Relaxed structures: NiCu

Films of NiCu with (11-20) faces were cut to different thicknesses. Each has the bulk's composition, and bare surfaces. Indices refer to the conventional cell of the ordered crystal (R-3m). On the cubic axes of the simpler crystal in which Ni and Cu aren't told apart, (11-20) is of the type {110}. The in-plane lattice was held at the bulk's, and all atoms relaxed.

The (11-20) surface of NiCu (R-3m), 8.6 Å film, spin-polarized, relaxed in PBEsol (VASP):
14
Lattice="4.3107 -0.0001 0 -1.4193 4.0424 0 0 0 20.412" pbc="T T F"
Cu -0.71 2.021 6.51
Ni 2.155 0 6.638
Cu 0 0 7.676
Ni 1.446 2.021 7.719
Ni 2.155 0 8.988
Cu -0.71 2.021 8.963
Cu 0 0 10.206
Ni 1.446 2.021 10.206
Ni 2.155 0 11.424
Cu -0.71 2.021 11.449
Cu 0 0 12.736
Ni 1.446 2.021 12.693
Ni 2.155 0 13.774
Cu -0.71 2.021 13.902
